Crystal record: RuGeO4 (Cmmm)

This crystal was derived from RuSnO4 (Cmmm; itself made from RuO2 by substitution) by replacing Sn by Ge.

Method
We optimised the atoms and lattice with plane-wave PBEsol in VASP, keeping the symmetry. For comparison we relaxed it with the machine-learned potential MACE-MPA-0.

Computing times, on virtual CPUs of a shared server
Method | k-points | One run
PBEsol (VASP) | 7×7×7 | 3.1 min on 12 CPUs
MACE-MPA-0 | n/a | under 1 s on 1 CPU
One run is the wall time to compute the 12-atom cell from scratch, at fixed geometry with those k-points, plus any analysis of its bands, orbitals and charges, which differs between methods.

PBEsol often misses the gap of magnetic compounds like this one. Bulk RuGeO4 was computed with one antiparallel order, which can lower its symmetry. At its relaxed geometry under PBEsol, the parallel order ends about 45 meV per magnetic atom higher, and no other order was tried.

Structure
The crystal is orthorhombic (Cmmm). Its 12-atom cell in POSCAR format:
RuGeO4
1.0
3.141 -3.1746 3.017
-3.141 -3.1746 -3.017
3.141 3.1746 -3.017
O Ru Ge
8 2 2
Direct
0.8024 0.75 0.5524
0.1976 0.75 0.9476
0.3109 0.8109 0.5
0.6891 0.1891 0.5
0.8024 0.25 0.0524
0.1976 0.25 0.4476
0.3109 0.3109 0
0.6891 0.6891 0
0 0 0
0 0.5 0.5
0.5 0.75 0.25
0.5 0.25 0.75

Ge has 6 O at 1.90 to 1.93 Å; Ru has 6 O at 1.95 to 1.97 Å.

Properties
Property | PBEsol | MACE-MPA-0
Formation energy (eV/atom) | −1.374 | −1.355
Volume per atom (Å³) | 10.03 | 10.46
Bulk modulus (GPa) | n/a | 169

It has no band gap in PBEsol.

Stability
At 0 K, MACE-MPA-0 finds no imaginary vibration at the zone centre.